Relaxed structures: BaSrHf2O6

In BaSrHf2O6, every Ba atom was replaced by Ca, Sn or Pb. Each began in the structure of BaSrHf2O6, and the atoms and the lattice relaxed within its symmetry.

SnSrHf2O6 (Pmm2), unstable to distortion according to a learned potential, relaxed in PBE (doubtful):
{"group": "Pmm2", "cell": {"a": 4.119, "b": 8.305, "c": 4.238}, "sites": [["Hf", "2g", 0, 0.2534, 0.9088], ["O", "1a", 0, 0, 0.0003], ["O", "1b", 0, 0.5, 0.9507], ["O", "2g", 0, 0.2762, 0.4417], ["O", "2h", 0.5, 0.2396, 0.9794], ["Sn", "1c", 0.5, 0, 0.2881], ["Sr", "1d", 0.5, 0.5, 0.381]]}
